Computed properties of CaSn2As (P4/mmm)

This crystal was modelled from CaSn2Sb (P4/mmm) by replacing Sb by As.

The geometry is from r2SCAN (our DFT code, 500 eV cutoff) under symmetry constraints. Values from the hybrid HSE06 (our DFT code) and PBEsol (our DFT code) follow a separate relaxation.

Computing times, on virtual CPUs of a shared Intel Xeon server
Method | k-points | One run
r2SCAN (our DFT code) | 8×8×7 | 85 s on 1 CPU
PBEsol (our DFT code) | 8×8×7 | 62 s on 1 CPU
LAK (VASP) | 8×8×7 | not given
HSE06 (our DFT code) | 7×7×6 | 4.3 min on 2 CPUs
RPA@r2SCAN (VASP) | n/a | not given
One run is the wall time to compute the 4-atom cell from scratch, at fixed geometry with those k-points, plus any analysis of its bands, orbitals and charges, which differs between methods. The RPA's time for a cell covers about twenty starts of its program, on the primitive cell and several k-meshes, which count as one run.

A machine-learned potential finds that this structure, once disturbed, distorts and gains at least 60 meV per atom. The Fermi velocity is from interpolated bands, which at times puts it 10 to 20% too low. HSE06 tends to make a metal's bands too wide and its moments too large, so a GGA is often nearer to measurement. The density of states is a broadened average over interpolated bands, and can be 20% or more from the value at the Fermi level itself.

The crystal is tetragonal, P4/mmm (No. 123), with a = 4.407 Å, c = 5.128 Å. Its sites are Ca 1a (0, 0, 0); Sn 2e (0, 1/2, 1/2); As 1c (1/2, 1/2, 0).

Formation energy (eV/atom): r2SCAN gives −0.385, HSE06 gives −0.345, PBEsol gives −0.455
Volume per atom (Å³): r2SCAN gives 24.89, HSE06 gives 24.88, PBEsol gives 23.99
Bulk modulus (GPa): HSE06 gives 51, PBEsol gives 54
Density of states at E_F (states/eV per atom): r2SCAN gives 0.45, HSE06 gives 0.45, PBEsol gives 0.49
Highest phonon at Γ (cm⁻¹): r2SCAN gives 177, PBEsol gives 184
Mean Fermi velocity (10⁵ m/s): r2SCAN gives 8.3, HSE06 gives 8.4, PBEsol gives 7.8

It has no band gap in r2SCAN, and the states at the Fermi level are mainly Sn p and As p. It has none in HSE06 either. With 10×10×10 k-points in place of 8×8×7, r2SCAN gives a mean Fermi velocity of 9.0 × 10⁵ m/s.

At 0 K, r2SCAN finds no imaginary vibration at the zone centre, though the machine-learned potential MACE-MPA-0 finds it unstable, with imaginary vibration at the zone centre (down to 64i cm⁻¹). The RPA's numerical error is about 5 meV per atom in a crystal with a clear gap and 15 in one without, or at times three times that, so it doesn't resolve smaller differences. In RPA@r2SCAN (VASP), at the r2SCAN geometry, this crystal's formation energy from the elements is −0.364 eV/atom.